Relaxed structures: In2AlP2As

One point defect at a time was put into In2AlP2As: Al vacancy; As vacancy; P-on-As antisite. The perfect cell has 24 atoms. Its lattice was held, and the atoms relaxed.

A neutral Al vacancy in In2AlP2As (P-3m1), 24-atom cell, relaxed in LDA (VASP):
{"group": "P-3m1", "cell": {"a": 7.522, "c": 9.405}, "sites": [["Al", "3e", 0, 0.5, 0], ["As", "1b", 0, 0, 0.5], ["As", "3f", 0, 0.5, 0.5], ["In", "2d", "1/3", "2/3", 0.689], ["In", "6i", 0.1644, 0.3289, 0.3074], ["P", "2d", "1/3", "2/3", 0.1412], ["P", "6i", 0.1724, 0.3448, 0.8551]]}

A neutral As vacancy in In2AlP2As (P-3m1), 24-atom cell, relaxed in LDA (VASP):
{"group": "P-3m1", "cell": {"a": 7.522, "c": 9.405}, "sites": [["Al", "1a", 0, 0, 0], ["Al", "3e", 0, 0.5, 0], ["As", "3f", 0, 0.5, 0.5], ["In", "2d", "1/3", "2/3", 0.685], ["In", "6i", 0.1701, 0.3403, 0.3115], ["P", "2d", "1/3", "2/3", 0.1344], ["P", "6i", 0.165, 0.3299, 0.8536]]}

A neutral P-on-As antisite in In2AlP2As (P-3m1), 24-atom cell, relaxed in LDA (VASP):
{"group": "P-3m1", "cell": {"a": 7.522, "c": 9.405}, "sites": [["Al", "1a", 0, 0, 0], ["Al", "3e", 0, 0.5, 0], ["As", "3f", 0, 0.5, 0.5], ["In", "2d", "1/3", "2/3", 0.6867], ["In", "6i", 0.1636, 0.3272, 0.3184], ["P", "1b", 0, 0, 0.5], ["P", "2d", "1/3", "2/3", 0.1427], ["P", "6i", 0.1662, 0.3323, 0.8569]]}
